Relaxed structures: Ti3Co3Ge2Si

Biaxial strain was applied to Ti3Co3Ge2Si in the (0001) plane. Positive strain is tensile. The atoms and the rest of the lattice relaxed, so that the only stress is the imposed one.

Ti3Co3Ge2Si (P-6), -1% biaxial strain in the (0001) plane, relaxed in PBEsol (VASP):
{"group": "P-6", "cell": {"a": 5.973, "c": 3.763}, "sites": [["Co", "3j", 0.248, 0.0089, 0], ["Ge", "1b", 0, 0, 0.5], ["Ge", "1c", "1/3", "2/3", 0], ["Si", "1e", "2/3", "1/3", 0], ["Ti", "3k", 0.4429, 0.4374, 0.5]]}

Ti3Co3Ge2Si (P-6), -1% biaxial strain in the (0001) plane, relaxed in r2SCAN (VASP):
{"group": "P-6", "cell": {"a": 5.993, "c": 3.79}, "sites": [["Co", "3j", 0.2487, 0.0095, 0], ["Ge", "1b", 0, 0, 0.5], ["Ge", "1c", "1/3", "2/3", 0], ["Si", "1e", "2/3", "1/3", 0], ["Ti", "3k", 0.4446, 0.4383, 0.5]]}

Ti3Co3Ge2Si (P-6), +1% biaxial strain in the (0001) plane, relaxed in PBEsol (VASP):
{"group": "P-6", "cell": {"a": 6.093, "c": 3.688}, "sites": [["Co", "3j", 0.2506, 0.0095, 0], ["Ge", "1b", 0, 0, 0.5], ["Ge", "1c", "1/3", "2/3", 0], ["Si", "1e", "2/3", "1/3", 0], ["Ti", "3k", 0.4367, 0.4305, 0.5]]}

Ti3Co3Ge2Si (P-6), +1% biaxial strain in the (0001) plane, relaxed in r2SCAN (VASP):
{"group": "P-6", "cell": {"a": 6.114, "c": 3.72}, "sites": [["Co", "3j", 0.2512, 0.0103, 0], ["Ge", "1b", 0, 0, 0.5], ["Ge", "1c", "1/3", "2/3", 0], ["Si", "1e", "2/3", "1/3", 0], ["Ti", "3k", 0.439, 0.4318, 0.5]]}

Ti3Co3Ge2Si (P-6), +2% biaxial strain in the (0001) plane, relaxed in PBEsol (VASP):
{"group": "P-6", "cell": {"a": 6.154, "c": 3.647}, "sites": [["Co", "3j", 0.2521, 0.0099, 0], ["Ge", "1b", 0, 0, 0.5], ["Ge", "1c", "1/3", "2/3", 0], ["Si", "1e", "2/3", "1/3", 0], ["Ti", "3k", 0.4336, 0.4272, 0.5]]}

Ti3Co3Ge2Si (P-6), +2% biaxial strain in the (0001) plane, relaxed in r2SCAN (VASP):
{"group": "P-6", "cell": {"a": 6.175, "c": 3.684}, "sites": [["Co", "3j", 0.2527, 0.0108, 0], ["Ge", "1b", 0, 0, 0.5], ["Ge", "1c", "1/3", "2/3", 0], ["Si", "1e", "2/3", "1/3", 0], ["Ti", "3k", 0.4364, 0.4289, 0.5]]}

Ti3Co3Ge2Si (P-6), +2% biaxial strain in the (0001) plane, other dimensions held, relaxed in PBEsol (VASP):
{"group": "P-6", "cell": {"a": 6.154, "c": 3.726}, "sites": [["Co", "3j", 0.251, 0.0099, 0], ["Ge", "1b", 0, 0, 0.5], ["Ge", "1c", "1/3", "2/3", 0], ["Si", "1e", "2/3", "1/3", 0], ["Ti", "3k", 0.4375, 0.4309, 0.5]]}

Ti3Co3Ge2Si (P-6), +2% biaxial strain in the (0001) plane, other dimensions held, relaxed in r2SCAN (VASP):
{"group": "P-6", "cell": {"a": 6.175, "c": 3.755}, "sites": [["Co", "3j", 0.2519, 0.0108, 0], ["Ge", "1b", 0, 0, 0.5], ["Ge", "1c", "1/3", "2/3", 0], ["Si", "1e", "2/3", "1/3", 0], ["Ti", "3k", 0.4398, 0.4322, 0.5]]}
